Relaxed structures: TaSnS4

A uniaxial stress strained a sheet of TaSnS4 in its plane, at right angles to a shortest lattice vector. Positive strain is tensile. The atoms and the rest of the lattice relaxed, so that the only stress is the imposed one.

A sheet of TaSnS4, -1.5% uniaxial strain in its plane, at right angles to a shortest lattice vector, relaxed in PBEsol (GPAW):
6
Lattice="6.3298 0 0 0 3.5115 0 0 0 15.9262" pbc="T T F"
S 1.959 0 6.511
S 5.338 1.756 6.526
Ta 0 0 7.963
Sn 3.165 1.756 7.963
S 4.371 0 9.415
S 0.992 1.756 9.401

A sheet of TaSnS4, -0.75% uniaxial strain in its plane, at right angles to a shortest lattice vector, relaxed in PBEsol (GPAW):
6
Lattice="6.378 0 0 0 3.5053 0 0 0 15.9262" pbc="T T F"
S 1.969 0 6.517
S 5.378 1.753 6.529
Ta 0 0 7.963
Sn 3.189 1.753 7.963
S 4.409 0 9.409
S 1 1.753 9.397

A sheet of TaSnS4, +0.75% uniaxial strain in its plane, at right angles to a shortest lattice vector, relaxed in PBEsol (GPAW):
6
Lattice="6.4744 0 0 0 3.4943 0 0 0 15.9262" pbc="T T F"
S 1.989 0 6.529
S 5.46 1.747 6.536
Ta 0 0 7.963
Sn 3.237 1.747 7.963
S 4.485 0 9.397
S 1.015 1.747 9.39

A sheet of TaSnS4, +1.5% uniaxial strain in its plane, at right angles to a shortest lattice vector, relaxed in PBEsol (GPAW):
6
Lattice="6.5226 0 0 0 3.4894 0 0 0 15.9262" pbc="T T F"
S 1.999 0 6.536
S 5.501 1.745 6.539
Ta 0 0 7.963
Sn 3.261 1.745 7.963
S 4.524 0 9.391
S 1.022 1.745 9.387

A sheet of TaSnS4, +1.5% uniaxial strain in its plane, at right angles to a shortest lattice vector, other dimensions held, relaxed in PBEsol (GPAW):
6
Lattice="6.5226 0 0 0 3.501 0 0 0 15.9262" pbc="T T F"
S 1.999 0 6.538
S 5.502 1.751 6.542
Ta 0 0 7.963
Sn 3.261 1.751 7.963
S 4.524 0 9.388
S 1.02 1.751 9.384
